Computed properties of Mg4InSb (R-3m)

The starting structure is that of Mg2Sn (Fm-3m), with Sn replaced by equal parts of In and Sb in one ordered arrangement.

How was it computed?
Quantum ESPRESSO relaxed the cell in PBEsol, with GBRV 1.5 ultrasoft PBEsol pseudopotentials, cutoffs of 50 Ry for the orbitals and 400 Ry for the density, and Gaussian smearing of 0.1 eV. A copy was also relaxed with the machine-learned potential MACE-MPA-0.

Computing times, on virtual CPUs of a shared server
Method | k-points | One run
PBEsol (Quantum ESPRESSO) | 9×9×9 | 1.8 min on 8 CPUs
MACE-MPA-0 | n/a | under 1 s on 1 CPU
One run is the wall time to compute the 6-atom cell from scratch, at fixed geometry with those k-points, plus any analysis of its bands, orbitals and charges, which differs between methods.

The density of states is a broadened average over interpolated bands, and can be 20% or more from the value at the Fermi level itself.

Where are the atoms?
The crystal is trigonal (R-3m). Its primitive cell in extended XYZ format, in Å:
6
Lattice="4.7666 0 0 2.3833 -4.128 0 0 2.752 -7.8628" pbc="T T T"
Mg 2.383 1.376 -6.721
Mg 2.383 -1.376 -4.766
Mg 4.767 0 -3.096
Mg 4.767 -2.752 -1.142
In 2.383 1.376 -3.931
Sb 0 0 0

What does the calculation predict?
Property | PBEsol | MACE-MPA-0
Formation energy (eV/atom) | −0.171 | −0.152
Volume per atom (Å³) | 25.79 | 26.39
Bulk modulus (GPa) | n/a | 39
Density of states at E_F (states/eV per atom) | 0.24 | n/a

It has no band gap in PBEsol. With 12×12×12 k-points in place of 9×9×9, PBEsol gives a density of states at E_F of 0.27 states/eV per atom.

What is known of its stability?
At 0 K, MACE-MPA-0 finds no imaginary vibration in a supercell of 48 atoms.